Relaxed structures: SrTiO3

In SrTiO3, a fraction x of the Ti atoms was replaced by Hf. Every composition used one cell of 10 atoms with 2 of these sites, and the atoms and the lattice relaxed.

Sr2HfTiO6 (Fm-3m), unstable to distortion according to a learned potential, relaxed in PBE (GPAW):
{"group": "Fm-3m", "cell": {"a": 8.094}, "sites": [["Hf", "4a", 0, 0, 0], ["O", "24e", 0, 0, 0.2565], ["Sr", "8c", 0.25, 0.25, 0.25], ["Ti", "4b", 0, 0, 0.5]]}
